Relaxed structures: ZrPtSi

Films of ZrPtSi with (010) faces were cut to different thicknesses. Each has the bulk's composition, and bare surfaces. The in-plane lattice was held at the bulk's, and all atoms relaxed.

The (010) surface of ZrPtSi (Pnma), 3.9 Å film, relaxed in PBE (Quantum ESPRESSO):
12
Lattice="7.6036 0 0 0 6.6473 0 0 0 14.9621" pbc="T T F"
Si 0.843 1.816 6.289
Si 2.958 5.14 6.289
Pt 3.285 1.048 6.634
Pt 0.516 4.372 6.634
Zr 6.235 0.159 6.792
Zr 5.17 3.482 6.792
Zr 2.434 3.165 8.17
Zr 1.368 6.489 8.17
Pt 7.087 2.276 8.328
Pt 4.318 5.599 8.328
Si 4.645 1.507 8.673
Si 6.76 4.831 8.673
